Relaxed structures: WMo8

Films of WMo8 were cut with (100) or (101) faces. Each has the bulk's composition, and bare surfaces. Indices refer to the conventional cell of the ordered crystal (I4/mmm). On the cubic axes of the simpler crystal in which Mo and W aren't told apart, (100) is of the type {100} and (101) is of the type {310}. The in-plane lattice was held at the bulk's, and all atoms relaxed.

The (100) surface of WMo8 (I4/mmm), 9.4 Å film, relaxed in r2SCAN:
18
Lattice="3.1537 0 0 0 9.4582 0 0 0 20.8326" pbc="T T F"
Mo 0 3.152 6.634
Mo 0 6.307 6.634
Mo 0 0 6.654
Mo 1.577 1.577 8.004
W 1.577 4.729 8.007
Mo 1.577 7.881 8.004
Mo 0 0 9.673
Mo 0 3.153 9.672
Mo 0 6.305 9.672
Mo 1.577 1.576 11.16
Mo 1.577 4.729 11.16
Mo 1.577 7.882 11.16
W 0 0 12.825
Mo 0 3.152 12.828
Mo 0 6.306 12.828
Mo 1.577 1.578 14.198
Mo 1.577 4.729 14.179
Mo 1.577 7.881 14.198

The (100) surface of WMo8 (I4/mmm), 9.4 Å film, relaxed in PBEsol:
18
Lattice="3.1336 0 0 0 9.396 0 0 0 20.8326" pbc="T T F"
Mo 0 0 6.673
Mo 0 3.128 6.653
Mo 0 6.268 6.653
Mo 1.567 1.565 8.026
W 1.567 4.698 8.028
Mo 1.567 7.831 8.026
Mo 0 0 9.667
Mo 0 3.131 9.667
Mo 0 6.265 9.667
Mo 1.567 1.567 11.165
Mo 1.567 4.698 11.166
Mo 1.567 7.829 11.165
W 0 0 12.804
Mo 0 3.133 12.807
Mo 0 6.263 12.807
Mo 1.567 1.57 14.18
Mo 1.567 4.698 14.16
Mo 1.567 7.826 14.18

The (101) surface of WMo8 (I4/mmm), 8.9 Å film, relaxed in r2SCAN:
27
Lattice="6.8713 0.0001 0 -0.3619 6.8618 0 0 0 20.9286" pbc="T T F"
Mo 1.727 0.521 6.666
Mo 3.917 2.802 6.678
Mo 6.08 5.11 6.666
W 6.181 0.655 7.5
Mo 1.492 2.919 7.457
Mo 3.674 5.218 7.457
Mo 3.616 0.913 8.449
Mo 5.788 3.203 8.449
Mo 1.085 5.489 8.434
Mo 1.084 1.144 9.48
Mo 3.255 3.431 9.473
Mo 5.424 5.719 9.48
W 5.423 1.374 10.464
Mo 0.723 3.662 10.464
Mo 2.891 5.947 10.464
Mo 2.892 1.603 11.448
Mo 5.06 3.89 11.448
Mo 0.358 6.178 11.455
Mo 0.36 1.834 12.48
Mo 2.528 4.12 12.495
Mo 4.697 6.406 12.48
W 4.666 2.092 13.429
Mo -0.06 4.391 13.472
Mo 2.121 6.691 13.472
Mo 2.248 2.227 14.263
Mo 4.404 4.499 14.263
Mo -0.304 6.807 14.25

The (101) surface of WMo8 (I4/mmm), 8.9 Å film, relaxed in PBEsol:
27
Lattice="6.8262 0 0 -0.3596 6.8168 0 0 0 20.9286" pbc="T T F"
Mo 1.724 0.517 6.696
Mo 3.891 2.785 6.707
Mo 6.042 5.067 6.696
W 6.13 0.661 7.504
Mo 1.47 2.913 7.469
Mo 3.635 5.195 7.469
Mo 3.595 0.902 8.47
Mo 5.755 3.179 8.47
Mo 1.084 5.447 8.458
Mo 1.078 1.136 9.481
Mo 3.233 3.409 9.474
Mo 5.389 5.68 9.481
W 5.388 1.365 10.464
Mo 0.719 3.639 10.464
Mo 2.871 5.907 10.464
Mo 2.871 1.593 11.447
Mo 5.027 3.866 11.447
Mo 0.357 6.137 11.454
Mo 0.354 1.827 12.458
Mo 2.505 4.099 12.47
Mo 4.661 6.367 12.458
W 4.646 2.068 13.425
Mo -0.045 4.351 13.46
Mo 2.119 6.633 13.46
Mo 2.225 2.213 14.232
Mo 4.374 4.479 14.232
Mo -0.301 6.761 14.222
